Relaxed structures: HCrO2

One point defect at a time was put into HCrO2: O vacancy (site 2 of 2); H interstitial; O interstitial. The perfect cell has 32 atoms. Its lattice was held, and the atoms relaxed.

A neutral O vacancy (site 2 of 2) in HCrO2 (Cc), 32-atom cell, spin-polarized, relaxed in r2SCAN:
31
Lattice="-5.8841 0 -0.0033 0.0028 -4.3426 4.8754 0.0028 4.3426 4.8754" pbc="T T T"
O -4.402 -0.041 0.804
O -1.475 -0.044 0.815
H -5.882 1.289 2.42
H -2.957 1.307 2.424
Cr -4.369 -0.992 2.522
Cr -1.456 -1.018 2.512
O -0.002 0.069 3.246
O -4.397 -2.118 4.239
O -1.467 -2.118 4.233
O -4.411 2.216 4.231
O -1.478 2.215 4.227
Cr -5.871 -3.325 4.948
Cr -2.933 -3.336 4.934
H -4.411 -1.297 4.863
H -1.462 -1.297 4.859
Cr -2.938 1.005 4.933
Cr -0.004 1.013 4.948
H -4.398 3.032 4.855
H -1.484 3.03 4.852
O -4.414 -0.059 5.678
O -1.482 -0.066 5.675
O -5.879 -2.222 6.674
O -2.938 -2.249 6.692
O -0.028 2.103 6.65
O -2.928 2.153 6.695
H -2.933 1.323 7.292
H -0.017 1.301 7.281
Cr -4.415 -1.013 7.389
Cr -1.457 -1.016 7.388
O -2.939 0.043 8.115
O 0 0.039 8.13

A neutral O vacancy (site 2 of 2) in HCrO2 (Cc), 32-atom cell, spin-polarized, relaxed in PBEsol (doubtful: it relaxed to a cell whose proportions differ from the given one's by over 8%):
31
Lattice="-5.7419 0 -0.0041 0.0034 -4.3261 4.8578 0.0034 4.3261 4.8578" pbc="T T T"
O -4.3 -0.071 0.792
O -1.442 -0.075 0.793
H -5.739 1.204 2.438
H -2.877 1.236 2.434
Cr -4.254 -1.006 2.505
Cr -1.437 -1.026 2.499
O -0.001 0.092 3.22
O -4.29 -2.083 4.215
O -1.436 -2.084 4.213
O -4.304 2.234 4.212
O -1.442 2.235 4.209
Cr -5.726 -3.29 4.919
Cr -2.862 -3.306 4.907
H -4.301 -1.216 4.867
H -1.434 -1.226 4.863
Cr -2.862 1.021 4.902
Cr -0.004 1.033 4.922
H -4.294 3.093 4.863
H -1.444 3.1 4.863
O -4.306 -0.082 5.643
O -1.45 -0.084 5.649
O -5.736 -2.242 6.641
O -0.016 2.081 6.625
O -2.863 -2.28 6.673
O -2.861 2.112 6.66
H -2.864 1.243 7.282
H -0.008 1.246 7.273
Cr -4.309 -1.032 7.355
Cr -1.413 -1.033 7.356
O -2.87 0.067 8.072
O 0.001 0.064 8.09

A neutral O vacancy (site 2 of 2) in HCrO2 (Cc), 32-atom cell, spin-polarized, relaxed in r2SCAN+rVV10:
31
Lattice="-5.8643 0 -0.003 0.0025 -4.3283 4.8639 0.0025 4.3283 4.8639" pbc="T T T"
O -4.388 -0.046 0.801
O -1.47 -0.048 0.81
H -5.862 1.277 2.417
H -2.946 1.289 2.423
Cr -4.351 -0.989 2.518
Cr -1.457 -1.014 2.509
O -0.001 0.069 3.239
O -4.383 -2.109 4.228
O -1.464 -2.108 4.223
O -4.396 2.212 4.22
O -1.472 2.211 4.216
H -4.383 3.034 4.849
H -1.48 3.032 4.846
Cr -5.853 -3.312 4.935
Cr -2.924 -3.322 4.923
H -4.398 -1.285 4.853
H -1.458 -1.285 4.851
Cr -2.928 1.001 4.914
Cr -0.003 1.014 4.936
O -4.399 -0.06 5.664
O -1.477 -0.068 5.661
O -0.026 2.099 6.637
O -5.859 -2.218 6.656
O -2.928 -2.249 6.679
O -2.92 2.14 6.673
H -2.925 1.306 7.273
H -0.016 1.296 7.266
Cr -4.4 -1.013 7.371
Cr -1.452 -1.016 7.37
O -2.929 0.047 8.094
O 0 0.042 8.109

A neutral H interstitial in HCrO2 (Cc), 32-atom cell, spin-polarized, relaxed in r2SCAN:
33
Lattice="-5.8841 0 -0.0033 0.0028 -4.3426 4.8754 0.0028 4.3426 4.8754" pbc="T T T"
O -4.416 -0.04 0.819
O -1.451 -0.039 0.833
H -5.863 1.282 2.432
H -2.928 1.315 2.455
Cr -4.446 -0.981 2.555
Cr -1.414 -0.981 2.562
O -2.935 0.049 3.236
O -5.874 0.094 3.287
O -4.421 -2.091 4.246
O -4.413 2.236 4.239
O -1.445 2.24 4.237
O -1.453 -2.099 4.256
H -4.469 3.063 4.842
H -1.382 3.067 4.839
Cr -5.868 -3.317 4.949
H -4.427 -1.269 4.868
H -1.444 -1.275 4.873
Cr -2.93 0.98 4.929
Cr -2.94 -3.253 5.009
Cr -5.87 1.039 4.982
O -4.41 -0.043 5.703
O -1.458 -0.039 5.697
H -2.907 3.01 5.867
O -2.93 2.305 6.543
O -5.856 -2.245 6.674
O -2.928 -2.187 6.743
O -5.873 2.133 6.705
H -5.869 1.298 7.32
Cr -4.433 -1.038 7.378
Cr -1.413 -1.036 7.373
H -2.921 0.868 7.488
O -5.87 0.067 8.122
O -2.929 0.096 8.08

A neutral H interstitial in HCrO2 (Cc), 32-atom cell, spin-polarized, relaxed in PBEsol (doubtful: it relaxed to a cell whose proportions differ from the given one's by over 8%):
33
Lattice="-5.7419 0 -0.0041 0.0034 -4.3261 4.8578 0.0034 4.3261 4.8578" pbc="T T T"
O -4.306 -0.057 0.807
O -1.431 -0.058 0.815
Cr -4.359 -0.998 2.543
H -5.727 1.216 2.464
H -2.86 1.208 2.453
Cr -1.349 -0.995 2.554
O -2.865 0.065 3.202
O -5.727 0.136 3.272
O -4.304 -2.065 4.233
O -1.423 -2.065 4.246
O -4.307 2.253 4.219
O -1.412 2.253 4.21
H -4.355 3.115 4.843
H -1.352 3.11 4.829
Cr -5.729 -3.282 4.928
H -4.309 -1.194 4.886
H -1.417 -1.195 4.895
Cr -2.862 0.989 4.897
Cr -2.856 -3.232 4.975
Cr -5.721 1.056 4.964
O -4.305 -0.076 5.666
O -1.426 -0.065 5.675
H -2.813 3.001 5.842
O -2.864 2.273 6.52
O -5.729 -2.252 6.65
O -2.856 -2.231 6.676
O -5.73 2.085 6.672
Cr -4.331 -1.053 7.346
Cr -1.375 -1.055 7.343
H -5.731 1.205 7.318
H -2.838 0.894 7.443
O -2.851 0.121 8.067
O 0.005 0.09 8.085

A neutral O interstitial in HCrO2 (Cc), 32-atom cell, spin-polarized, relaxed in r2SCAN:
33
Lattice="-5.8841 0 -0.0033 0.0028 -4.3426 4.8754 0.0028 4.3426 4.8754" pbc="T T T"
O -1.476 -0.061 0.809
O -4.47 0.055 0.762
Cr -4.458 -0.931 2.432
H -5.878 1.307 2.412
H -2.968 1.282 2.388
Cr -1.356 -0.994 2.671
O -2.935 0.034 3.166
O -5.839 0.188 3.254
O -4.518 2.281 4.132
O -4.418 -2.077 4.183
O -1.524 2.21 4.202
O -1.446 -2.091 4.31
H -4.476 3.1 4.735
H -4.448 -1.223 4.795
Cr -3.037 1.057 4.793
Cr -0.014 -3.244 4.896
Cr -0.061 1.114 4.93
Cr -2.96 -3.236 4.96
H -1.487 -0.94 5.078
H -1.512 3.434 5.1
O -1.535 -0.058 5.646
O -4.481 -0.042 5.61
O -3.366 2.297 6.205
O -0.038 -2.201 6.644
O -2.973 -2.209 6.671
O -5.858 2.189 6.677
O -2.347 1.874 7.045
Cr -4.488 -0.998 7.309
H -5.854 1.347 7.262
Cr -1.478 -1.082 7.441
H -2.765 0.874 7.618
O -0.043 0.078 8.082
O -2.998 -0.029 8.187

A neutral O interstitial in HCrO2 (Cc), 32-atom cell, spin-polarized, relaxed in PBEsol (doubtful: it relaxed to a cell whose proportions differ from the given one's by over 8%):
33
Lattice="-5.7419 0 -0.0041 0.0034 -4.3261 4.8578 0.0034 4.3261 4.8578" pbc="T T T"
O -4.371 0.019 0.746
O -1.43 -0.078 0.799
Cr -4.398 -0.956 2.422
H -2.878 1.175 2.408
H -5.729 1.252 2.449
Cr -1.253 -0.986 2.621
O -2.853 0.05 3.124
O -5.686 0.26 3.238
O -4.417 2.317 4.124
O -4.318 -2.052 4.165
O -1.488 2.244 4.193
O -1.4 -2.036 4.283
H -4.346 -1.152 4.814
Cr -2.983 1.066 4.762
H -4.367 3.181 4.754
Cr -2.878 -3.216 4.943
Cr -0.015 -3.212 4.89
Cr -0.048 1.134 4.928
H -1.453 -0.955 5.02
H -1.473 3.365 5.023
O -4.377 -0.073 5.576
O -1.509 -0.039 5.621
O -3.307 2.261 6.19
O -2.9 -2.224 6.648
O -0.038 -2.197 6.6
O -5.717 2.131 6.654
O -2.29 1.894 7.044
Cr -4.374 -1.014 7.28
H -5.733 1.2 7.298
Cr -1.443 -1.074 7.382
H -2.686 0.902 7.602
O -0.043 0.131 8.033
O -2.925 -0.026 8.165

A neutral O interstitial in HCrO2 (Cc), 32-atom cell, spin-polarized, relaxed in r2SCAN+rVV10:
33
Lattice="-5.8643 0 -0.003 0.0025 -4.3283 4.8639 0.0025 4.3283 4.8639" pbc="T T T"
O -1.471 -0.063 0.808
O -4.456 0.051 0.76
Cr -4.443 -0.93 2.429
H -5.859 1.296 2.412
H -2.957 1.27 2.384
Cr -1.349 -0.988 2.659
O -2.923 0.037 3.156
O -5.818 0.194 3.247
O -4.504 2.277 4.124
O -4.403 -2.068 4.171
O -1.519 2.209 4.195
O -1.442 -2.079 4.298
H -4.462 3.1 4.728
H -4.433 -1.213 4.787
Cr -3.027 1.054 4.782
Cr -2.95 -3.225 4.948
Cr -0.015 -3.232 4.886
Cr -0.061 1.114 4.923
H -1.482 -0.946 5.06
H -1.508 3.413 5.081
O -1.531 -0.059 5.633
O -4.466 -0.043 5.597
O -3.357 2.289 6.192
O -0.04 -2.195 6.625
O -2.965 -2.203 6.654
O -5.837 2.179 6.663
O -2.333 1.864 7.024
Cr -4.473 -0.997 7.293
H -5.836 1.333 7.252
Cr -1.476 -1.076 7.419
H -2.754 0.877 7.599
O -0.045 0.083 8.061
O -2.991 -0.028 8.171
